Magnetic moments of Sr4Ni9O17 (C2)

The starting structure is that of Ca4Fe9O17 (C2), with Fe replaced by Ni, and Ca replaced by Sr.

Method
VASP relaxed the atoms and the lattice in PBE+U, with PBE PAW potentials (O, Ni_pv, Sr_sv), a 520 eV cutoff, Gaussian smearing of 0.05 eV, U = 6.2 eV on Ni d and 4×4×2 k-points along the computed cell's own vectors. r2SCAN was run once at that geometry, with no U, from the same starting spins. The spins are collinear and spin–orbit coupling is left out, so no moment has an orbital part. An atom's moment is the part within a sphere round it, so the atoms' moments needn't add up to the cell's. In a test, such moments on V to Ni lay typically 0.2 to 0.4 μB from measured ordered moments. In a test, a search of spin orders like the one below ended with antiparallel spins for three in four known antiferromagnets, and with parallel ones for seven in eight ferromagnets.

Computing times, on virtual CPUs of a shared Intel Xeon server
Method | k-points | Work | Runs | Total CPU time
PBE+U (VASP) | 4×4×2 | 1 cell of 30 atoms, relaxed | 24 | 93 h
r2SCAN (VASP) | 4×4×2 | 1 cell of 30 atoms, fixed geometry | 1 | 4.5 h
A total includes any relaxation, mostly from another method's geometry, and further runs for band edges, spin states, other properties or references, whose cells and meshes can differ.

In a metal, r2SCAN tends to overstate moments. The PBE+U formation energy is against the pure elements, each relaxed by the same method but with no U on Ni. It includes the fitted corrections of Wang et al. (2021) that the Materials Project uses: −0.687 eV for each O and −2.541 eV for each Ni. In a test on known compounds, such values lay typically 0.05 eV per atom from measured enthalpies, and over 0.18 in one case of ten. It doesn't show whether the crystal is stable against other compounds.

Structure
The crystal is monoclinic, C2 (No. 5), with a = 10.559 Å, b = 6.157 Å, c = 11.864 Å, β = 98.0°. These and the sites are of the conventional cell, and the computed one has 30 atoms.

Element | Site | Position | Spin moment in PBE+U (μB) | Spin moment in r2SCAN (μB)
O | 4c | 0.1569, 0.9858, 0.0075 | 0.18 | 0.37
O | 4c | 0.0051, 0.1597, 0.1605 | 0.10 | 0.18
O | 4c | 0.2132, 0.6334, 0.1668 | 0.19 | 0.27
O | 4c | 0.3649, 0.2012, 0.1684 | 0.18 | 0.25
O | 2a | 0, 0.4940, 0 | −0.12 | −0.02
O | 4c | 0.1673, 0.2541, 0.4126 | −0.15 | 0.04
O | 4c | 0.3620, 0.2631, 0.5901 | −0.10 | 0.10
O | 4c | 0.0976, 0.0173, 0.5825 | −0.33 | −0.07
O | 4c | 0.1010, 0.4937, 0.5802 | −0.18 | −0.02
Ni | 4c | 0.3374, 0.1560, 0.0003 | 1.70 | 1.51
Ni | 2a | 0, 0.1761, 0 | 1.37 | 0.95
Ni | 4c | 0.3623, 0.4940, 0.1635 | 2.02 | 1.86
Ni | 4c | 0.2493, 0.0085, 0.5052 | 1.35 | 0.87
Ni | 2b | 0, 0.7620, 1/2 | 1.31 | 0.79
Ni | 2b | 0, 0.2522, 1/2 | 1.36 | 0.95
Sr | 4c | 0.0425, 0.4980, 0.2619 | 0.02 | 0.02
Sr | 4c | 0.2054, 0.9944, 0.2473 | 0.02 | 0.02

Results
Property | Method and value
Net spin moment of the 30-atom cell | PBE+U gives 14.00 μB, r2SCAN gives 14.00 μB
Formation energy | PBE+U gives −1.524 eV/atom
Volume | PBE+U gives 12.73 Å³ per atom

In PBE+U the state given has parallel spins, and no gap or one of under 0.1 eV. Its spins started with sizes of 3 μB on Ni. The crystal was first relaxed from a start with parallel spins, and two other patterns of signs were then tried at that geometry. The first state is the one given. The nearest other had antiparallel spins that don't cancel, with a net moment of 5.59 μB for this cell, and lay 43 meV per atom of Ni above it. An order that wasn't tried may lie lower. The relaxation kept the symmetry of the atoms and their starting spins. Any distortions of under 0.02 Å were then averaged out. r2SCAN reached another spin state than PBE+U did.